Ba3In2BiSb3 (Cm)

Ba3In2BiSb3 was derived from Ba3In2Bi4 (C2/m) by replacing 75% of the Bi by Sb in an ordered pattern.

How was it computed?
The geometry is from r2SCAN (VASP, 520 eV cutoff) under symmetry constraints. Values from PBEsol (VASP) and the machine-learned potential MACE-MPA-0 follow a separate relaxation.

Computing times, on virtual CPUs of a shared AMD EPYC server
Method | k-points | One run
r2SCAN (VASP) | 7×5×7 | 4.2 min on 16 CPUs
PBEsol (VASP) | 7×5×7 | 4.2 min on 8 CPUs
MACE-MPA-0 | n/a | under 1 s on 1 CPU
One run is the wall time to compute the 9-atom cell from scratch, at fixed geometry with those k-points, plus any analysis of its bands, orbitals and charges, which differs between methods.

The density of states is a broadened average over interpolated bands, and can be 20% or more from the value at the Fermi level itself.

Where are the atoms?
The crystal is monoclinic (Cm). Its primitive cell in JSON:
{"lattice_angstrom": [[0.0, 4.8229, 0.0], [8.3335, 0.0, 0.0167], [-2.8195, -2.4115, -8.4318]], "species": ["In", "In", "Ba", "Ba", "Ba", "Sb", "Sb", "Sb", "Bi"], "fractional": [[0.3323, 0.0165, 0.6647], [0.6673, 0.9894, 0.3346], [0.0002, 0.0021, 0.0005], [0.133, 0.5555, 0.266], [0.8668, 0.4382, 0.7337], [0.2155, 0.2081, 0.4309], [0.7863, 0.7992, 0.5726], [0.4798, 0.2918, 0.9597], [0.5187, 0.6992, 0.0374]]}

What does the calculation predict?
Method | Formation energy (eV/atom) | Volume per atom (Å³) | Bulk modulus (GPa) | Density of states within 0.4 eV of E_F (states/eV per atom)
r2SCAN | −0.903 | 37.63 | n/a | 0.19
PBEsol | −0.732 | 35.78 | n/a | 0.28
MACE-MPA-0 | −0.719 | 37.67 | 25 | n/a

It has no band gap in r2SCAN.

What is known of its stability?
At 0 K, MACE-MPA-0 finds no imaginary vibration in a supercell of 36 atoms.